NiY2GeO6 (R-3)

NiY2GeO6 was built from MgY2GeO6 (R-3) by replacing Mg by Ni.

HSE06: hybrid DFT (our DFT code), gave the structure
r2SCAN: meta-GGA DFT (our DFT code), relaxed for itself
PBEsol+SOC: plane-wave DFT (VASP), at the HSE06 geometry

Computing times, on virtual CPUs of a shared Intel Xeon server
Method | k-points | One run
HSE06 (our DFT code) | 6×6×6 | 4 min on 6 CPUs
r2SCAN (our DFT code) | 6×6×6 | 1.7 min on 2 CPUs
PBEsol+SOC (VASP) | 6×6×6 | not given
r2SCAN+rVV10 (our DFT code) | 6×6×6 | 91 s on 1 CPU
MS1 (VASP) | 6×6×6 | not given
RS-DDH (our DFT code) | 4×4×4 | 2.4 min on 2 CPUs
G0W0@r2SCAN (VASP) | 4×4×4 | not given
QSGW (VASP) | 2×2×2 | not given
One run is the wall time to compute the 10-atom cell from scratch, at fixed geometry with those k-points, plus any analysis of its bands, orbitals and charges, which differs between methods. One run of RS-DDH (our DFT code) leaves out the run for its permittivity.

Bulk NiY2GeO6 was computed with parallel spins. At its relaxed geometry under PBEsol, the lower of two antiparallel starts ends within 15 meV per magnetic atom, so the true order is left open.

The crystal is trigonal (R-3). Its primitive cell in fractional coordinates:
a, b, c = 5.298, 5.298, 5.298 Å; α, β, γ = 61.72°, 61.72°, 61.72°
O 0.2756 0.6444 0.8327
O 0.7244 0.3556 0.1673
O 0.8327 0.2756 0.6444
O 0.1673 0.7244 0.3556
O 0.6444 0.8327 0.2756
O 0.3556 0.1673 0.7244
Ni 0 0 0
Ge 0.5 0.5 0.5
Y 0.2599 0.2599 0.2599
Y 0.7401 0.7401 0.7401

Property | Method and value
Band gap (eV) | HSE06 gives 4.94, r2SCAN gives 2.72, PBEsol+SOC gives 1.21
Formation energy (eV/atom) | HSE06 gives −2.666, r2SCAN gives −2.722
Spin moment per atom (μB) | HSE06 gives 0.20, r2SCAN gives 0.20, PBEsol+SOC gives 0.20
Volume per atom (Å³) | HSE06 gives 10.92, r2SCAN gives 10.90

QSGW tends to overestimate gaps. The self-consistent QSGW in the program VASP gives a band gap of 7.15 eV.

At 0 K, HSE06 finds no imaginary vibration at the zone centre, though PBEsol in our DFT code finds almost no stiffness against one strain.